Crystal record: Sr2GeTe2F2 (P-4m2)

Sr2GeTe2F2 was built from Ba2GeTe2F2 (P-4m2) by replacing Ba by Sr.

Method
Our DFT code relaxed the cell in HSE06, with our DFT code's soft PAW datasets, plane waves to 420 eV, Gaussian smearing of 0.02 eV. A copy was also relaxed with r2SCAN (our DFT code) and PBEsol+SOC (our DFT code).

Computing times, on virtual CPUs of a shared AMD EPYC server
Method | k-points | One run
HSE06 (our DFT code) | 6×6×3 | 96 s on 2 CPUs
r2SCAN (our DFT code) | 6×6×3 | 40 s on 1 CPU
PBEsol+SOC (our DFT code) | 6×6×3 | 44 s on 1 CPU
rSCAN (GPAW) | 6×6×3 | not given
SCAN+rVV10 (VASP) | 6×6×3 | not given
LC-ωPBE (our DFT code) | 4×4×2 | 2.1 min on 1 CPU
One run is the wall time to compute the 7-atom cell from scratch, at fixed geometry with those k-points, plus any analysis of its bands, orbitals and charges, which differs between methods. Semilocal runs correct the energies, forces and stresses of LC-ωPBE (our DFT code) for a coarse k-mesh, and a single run's time leaves them out.

A machine-learned potential finds that this structure, once disturbed, distorts and gains at least 8 meV per atom.

Structure
data_Sr2GeTe2F2
_symmetry_space_group_name_H-M 'P-4m2'
_symmetry_Int_Tables_number 115
_cell_length_a 4.254
_cell_length_b 4.254
_cell_length_c 10.173
_cell_angle_alpha 90
_cell_angle_beta 90
_cell_angle_gamma 90
loop_
_atom_site_label
_atom_site_fract_x
_atom_site_fract_y
_atom_site_fract_z
F1 0.5 0.5 0.5
F2 0 0 0.5
Ge1 0 0 0
Te1 0.5 0 0.1937
Sr1 0 0.5 0.368

Sr has 4 F at 2.52 Å; Ge has 4 Te at 2.90 Å.

Properties
Property | HSE06 | r2SCAN | PBEsol+SOC
Band gap (eV) | 1.50 | 1.29 | 0.80
Formation energy (eV/atom) | −2.217 | −2.315 | −2.115
Volume per atom (Å³) | 26.30 | 26.19 | 25.39
Harmonic-mean electron mass (m_e) | n/a | 0.286 | 0.261
Harmonic-mean hole mass (m_e) | n/a | 0.64 | 0.52
Highest TO phonon at Γ (cm⁻¹) | 266 | 270 | 266

In HSE06 the gap is indirect. LC-ωPBE typically makes a semiconductor's gap 4.5 eV too wide. The hybrid LC-ωPBE in our DFT code disagrees on the band gap, giving 5.42 eV.

Stability
At 0 K, HSE06 finds no imaginary vibration at the zone centre, though PBEsol in the program VASP finds it unstable against strain.